SrHfSe3 (P4mm)

This crystal was derived from SrHfO3 (P4mm) by replacing O by Se.

The geometry is from PBEsol (GPAW, 800 eV cutoff) under symmetry constraints. Single-point runs followed with the hybrid HSE06@PBE (GPAW). Values from the machine-learned potential SevenNet-l3i5+D3(BJ) and r2SCAN (VASP) follow a separate relaxation.

Computing times, on virtual CPUs of a shared server
Method | k-points | One run
PBEsol (GPAW) | 5×5×5 | 64 s on 2 CPUs
r2SCAN (VASP) | 5×5×5 | not given
HSE06@PBE (GPAW) | 3×3×3 | 40 s on 2 CPUs
SevenNet-l3i5+D3(BJ) | n/a | under 1 s on 1 CPU
One run is the wall time to compute the 5-atom cell from scratch, at fixed geometry with those k-points, plus any analysis of its bands, orbitals and charges, which differs between methods.

A machine-learned potential finds that this structure, once disturbed, distorts and gains at least 137 meV per atom. The HSE06@PBE k-mesh misses a band edge, which was reached by a step of 0.56 eV along the PBEsol bands.

The crystal is tetragonal, P4mm (No. 99), with a = 5.149 Å, c = 5.274 Å. Its sites are Se 2c (0, 1/2, 0.940), 1a (0, 0, 0.475); Sr 1b (1/2, 1/2, 0.586); Hf 1a (0, 0, 0.003). Sr has 4 Se at 3.18 Å; Hf has 6 Se at 2.49 to 2.78 Å.

At 0 K, SevenNet-l3i5+D3(BJ) finds a vibration that is very soft or unstable.

Band gap (eV): PBEsol gives 0.24, HSE06@PBE gives 1.18, r2SCAN gives 0.73
Formation energy (eV/atom): PBEsol gives −1.437, SevenNet-l3i5+D3(BJ) gives −1.465
Volume per atom (Å³): PBEsol gives 27.96, SevenNet-l3i5+D3(BJ) gives 27.89, r2SCAN gives 28.54
Harmonic-mean electron mass (m_e): r2SCAN gives 0.255